Computed properties of MgZn4Se3Te2 (R3m)

MgZn4Se3Te2 was built from CdZn4Se3Te2 (R3m; itself made from ZnSe by substitution) by replacing Cd by Mg.

PBEsol: plane-wave DFT (VASP), gave the structure
SevenNet-l3i5: machine-learned potential, relaxed for itself

Computing times, on virtual CPUs of a shared server
Method | k-points | One run
PBEsol (VASP) | 7×7×7 | 3.6 min on 2 CPUs
SevenNet-l3i5 | n/a | under 1 s on 1 CPU
One run is the wall time to compute the 10-atom cell from scratch, at fixed geometry with those k-points, plus any analysis of its bands, orbitals and charges, which differs between methods.

Spin-orbit coupling is left out of the properties listed below, though the crystal holds Te.

Band gap (eV): PBEsol gives 0.53
Formation energy (eV/atom): PBEsol gives −0.595, SevenNet-l3i5 gives −0.663
Volume per atom (Å³): PBEsol gives 25.45, SevenNet-l3i5 gives 26.82
Bulk modulus (GPa): SevenNet-l3i5 gives 48
Harmonic-mean electron mass (m_e): PBEsol gives 0.094
Harmonic-mean hole mass (m_e): PBEsol gives 0.31

In PBEsol the gap is direct; the valence edge is mainly Te p; the conduction edge is mainly Zn s and Se s.

At 0 K, SevenNet-l3i5 finds no imaginary vibration in a supercell of 40 atoms.

data_MgZn4Se3Te2
_symmetry_space_group_name_H-M 'R3m'
_symmetry_Int_Tables_number 160
_cell_length_a 4.14
_cell_length_b 4.14
_cell_length_c 51.425
_cell_angle_alpha 90
_cell_angle_beta 90
_cell_angle_gamma 120
loop_
_atom_site_label
_atom_site_fract_x
_atom_site_fract_y
_atom_site_fract_z
Zn1 0 0 0.5928
Zn2 0 0 0.1976
Zn3 0 0 0.8024
Zn4 0 0 0.4076
Se1 0 0 0.2452
Se2 0 0 0.85
Se3 0 0 0.4549
Mg1 0 0 0.0009
Te1 0 0 0.6437
Te2 0 0 0.055

Mg has 4 Te at 2.69 to 2.78 Å.